Relaxed structures: Ga

In pure Ga, every Ga atom was replaced by Zn or In. Each began in the structure of Ga, and the atoms and the lattice relaxed within its symmetry.

Ga (Cmce), relaxed in optB88-vdW (VASP):
{"group": "Cmce", "cell": {"a": 4.673, "b": 7.686, "c": 4.521}, "sites": [["Ga", "8f", 0, 0.1561, 0.9119]]}

Ga (Cmce), relaxed in PBE+D3 (CP2K):
{"group": "Cmce", "cell": {"a": 4.595, "b": 7.688, "c": 4.517}, "sites": [["Ga", "8f", 0, 0.1545, 0.9102]]}

In (Cmce), relaxed in optB88-vdW (VASP):
{"group": "Cmce", "cell": {"a": 5.303, "b": 8.9, "c": 5.148}, "sites": [["In", "8f", 0, 0.1561, 0.917]]}

In (Cmce), relaxed in r2SCAN (our DFT code):
{"group": "Cmce", "cell": {"a": 5.203, "b": 8.715, "c": 5.104}, "sites": [["In", "8f", 0, 0.1562, 0.9147]]}

In (Cmce), relaxed in PBE+D3 (CP2K):
{"group": "Cmce", "cell": {"a": 5.248, "b": 8.812, "c": 5.147}, "sites": [["In", "8f", 0, 0.1563, 0.9143]]}
